Hexagonal Fe4MnCoPt2 from first principles

Fe4MnCoPt2 was derived from Fe2CoNi (P-6m2; itself made from Co by substitution) by replacing Ni by Pt, then making a 1 + 1 superlattice of Co and Mn (0001) planes (on the ordered crystal's own axes).

We optimised the atoms and lattice with plane-wave PBEsol in Quantum ESPRESSO, keeping the symmetry. For comparison we relaxed it with the machine-learned potential PET-OMat-S and r2SCAN (VASP).

Computing times, on virtual CPUs of a shared Intel Xeon server
Method | k-points | One run
PBEsol (Quantum ESPRESSO) | 16×16×2 | 7 min on 8 CPUs
r2SCAN (VASP) | 16×16×2 | not given
PET-OMat-S | n/a | under 1 s on 1 CPU
One run is the wall time to compute the 8-atom cell from scratch, at fixed geometry with those k-points, plus any analysis of its bands, orbitals and charges, which differs between methods.

The formation energy's elemental references include antiferromagnetic fcc Mn. The density of states is a broadened average over interpolated bands, and can be 20% or more from the value at the Fermi level itself. The spins were started parallel, and another order may lie lower.

data_Fe4MnCoPt2
_symmetry_space_group_name_H-M 'P-6m2'
_symmetry_Int_Tables_number 187
_cell_length_a 2.612
_cell_length_b 2.612
_cell_length_c 16.468
_cell_angle_alpha 90
_cell_angle_beta 90
_cell_angle_gamma 120
loop_
_atom_site_label
_atom_site_fract_x
_atom_site_fract_y
_atom_site_fract_z
Fe1 0.6667 0.3333 0.1166
Fe2 0.6667 0.3333 0.3821
Mn1 0.3333 0.6667 0
Co1 0.3333 0.6667 0.5
Pt1 0 0 0.2492

At 0 K, PET-OMat-S finds no imaginary vibration at the zone centre. In PBEsol it is unstable against its elements.

Property | Method and value
Formation energy (eV/atom) | PET-OMat-S gives 0.018
Spin moment per atom (μB) | r2SCAN gives 2.28
Volume per atom (Å³) | PET-OMat-S gives 12.76
Bulk modulus (GPa) | PET-OMat-S gives 214
Density of states within 0.4 eV of E_F (states/eV per atom) | r2SCAN gives 0.76